Relaxed structures: CuCl

In CuCl, a fraction x of the Cu atoms was replaced by Ag. Every composition used one cell of 8 atoms with 4 of these sites, and the atoms and the lattice relaxed.

CuCl (F-43m), relaxed in revPBE (SIESTA):
{"group": "F-43m", "cell": {"a": 5.51}, "sites": [["Cl", "4d", 0.25, 0.25, 0.75], ["Cu", "4a", 0, 0, 0]]}

Cu3AgCl4 (P-43m), relaxed in PBEsol (GPAW):
{"group": "P-43m", "cell": {"a": 5.451}, "sites": [["Ag", "1a", 0, 0, 0], ["Cl", "4e", 0.2675, 0.2675, 0.7325], ["Cu", "3c", 0, 0.5, 0.5]]}

Cu3AgCl4 (P-43m), relaxed in revPBE (SIESTA):
{"group": "P-43m", "cell": {"a": 5.661}, "sites": [["Ag", "1a", 0, 0, 0], ["Cl", "4e", 0.2675, 0.2675, 0.7326], ["Cu", "3c", 0, 0.5, 0.5]]}

CuAgCl2 (P-4m2), relaxed in PBE (VASP):
{"group": "P-4m2", "cell": {"a": 3.948, "c": 6.018}, "sites": [["Ag", "1c", 0.5, 0.5, 0.5], ["Cl", "2g", 0, 0.5, 0.2135], ["Cu", "1a", 0, 0, 0]]}

CuAgCl2 (P-4m2), relaxed in PBEsol (GPAW):
{"group": "P-4m2", "cell": {"a": 3.812, "c": 5.98}, "sites": [["Ag", "1a", 0, 0, 0], ["Cl", "2g", 0, 0.5, 0.2845], ["Cu", "1c", 0.5, 0.5, 0.5]]}

CuAgCl2 (P-4m2), relaxed in revPBE (SIESTA):
{"group": "P-4m2", "cell": {"a": 4.013, "c": 6.063}, "sites": [["Ag", "1c", 0.5, 0.5, 0.5], ["Cl", "2g", 0, 0.5, 0.2154], ["Cu", "1a", 0, 0, 0]]}

CuAg3Cl4 (P-43m), relaxed in PBE (VASP):
{"group": "P-43m", "cell": {"a": 5.889}, "sites": [["Ag", "3d", 0, 0, 0.5], ["Cl", "4e", 0.2696, 0.2696, 0.2696], ["Cu", "1b", 0.5, 0.5, 0.5]]}

CuAg3Cl4 (P-43m), relaxed in PBEsol (GPAW):
{"group": "P-43m", "cell": {"a": 5.737}, "sites": [["Ag", "3d", 0, 0, 0.5], ["Cl", "4e", 0.2687, 0.2687, 0.2687], ["Cu", "1b", 0.5, 0.5, 0.5]]}

CuAg3Cl4 (P-43m), relaxed in revPBE (SIESTA):
{"group": "P-43m", "cell": {"a": 5.962}, "sites": [["Ag", "3d", 0, 0, 0.5], ["Cl", "4e", 0.2685, 0.2685, 0.2685], ["Cu", "1b", 0.5, 0.5, 0.5]]}

AgCl (F-43m), relaxed in revPBE (SIESTA):
{"group": "F-43m", "cell": {"a": 6.118}, "sites": [["Ag", "4a", 0, 0, 0], ["Cl", "4d", 0.25, 0.25, 0.75]]}
